Relaxed structures: Ga3P2As

Films of Ga3P2As were cut with (001) or (100) faces. Each has the bulk's composition, and bare surfaces. Indices refer to the conventional cell of the ordered crystal (C2/m). The in-plane lattice was held at the bulk's, and all atoms relaxed.

The (001) surface of Ga3P2As (C2/m), 10.0 Å film, relaxed in r2SCAN:
12
Lattice="6.8352 -0.0045 0 -1.1108 3.7397 0 0 0 22.6502" pbc="T T F"
Ga 5.538 3.68 7.537
As 4.719 1.402 7.653
P 2.021 0.6 8.109
Ga 1.176 2.384 9.444
Ga 5.663 1.682 9.995
P 4.46 3.36 11.19
P 2.372 2.739 11.46
Ga 2.28 0.677 12.655
Ga 5.656 3.715 13.206
P 5.922 1.759 14.542
As 3.224 0.958 14.997
Ga 1.294 2.419 15.113

The (001) surface of Ga3P2As (C2/m), 10.0 Å film, relaxed in PBEsol:
12
Lattice="6.8245 -0.0005 0 -1.1069 3.7264 0 0 0 22.6502" pbc="T T F"
Ga 5.473 3.653 7.617
As 4.615 1.371 7.742
P 2.024 0.601 8.057
Ga 1.178 2.377 9.402
Ga 5.664 1.682 10.034
P 4.463 3.353 11.227
P 2.361 2.729 11.423
Ga 2.268 0.674 12.617
Ga 5.647 3.705 13.248
P 5.908 1.755 14.593
As 3.317 0.985 14.909
Ga 1.352 2.429 15.033

The (100) surface of Ga3P2As (C2/m), 11.8 Å film, relaxed in r2SCAN:
24
Lattice="11.082 0 0 0 3.9012 0 0 0 22.9621" pbc="T T F"
P 5.956 0 6.274
As 2.366 1.951 6.438
Ga 7.103 1.951 6.905
Ga 1.13 0 7.156
Ga 4.959 0 8.429
P 3.552 1.951 8.487
Ga 8.98 1.951 8.508
P 10.357 0 8.553
As 0.711 0 10.426
Ga 2.21 1.951 10.431
Ga 6.37 0 10.456
P 7.761 1.951 10.573
P 9.03 1.951 12.389
As 4.998 0 12.536
Ga 10.421 0 12.506
Ga 3.499 1.951 12.531
P 6.434 0 14.41
Ga 0.75 0 14.533
P 2.157 1.951 14.476
Ga 7.812 1.951 14.454
Ga 4.579 0 15.807
Ga 9.688 1.951 16.057
As 3.343 1.951 16.525
P 10.835 0 16.688

The (100) surface of Ga3P2As (C2/m), 11.8 Å film, relaxed in PBEsol:
24
Lattice="11.0495 0 0 0 3.8873 0 0 0 22.9621" pbc="T T F"
P 5.878 0 6.276
As 2.405 1.944 6.45
Ga 7.029 1.944 6.932
Ga 1.166 0 7.192
Ga 4.947 0 8.457
P 10.315 0 8.534
P 3.551 1.944 8.514
Ga 8.937 1.944 8.501
As 0.696 0 10.419
Ga 2.196 1.944 10.436
Ga 6.362 0 10.463
P 7.743 1.944 10.571
P 8.999 1.944 12.391
As 4.997 0 12.543
Ga 10.38 0 12.499
Ga 3.497 1.944 12.526
P 6.426 0 14.428
P 2.142 1.944 14.449
Ga 0.745 0 14.505
Ga 7.805 1.944 14.461
Ga 4.527 0 15.77
Ga 9.713 1.944 16.03
As 3.288 1.944 16.512
P 10.864 0 16.687
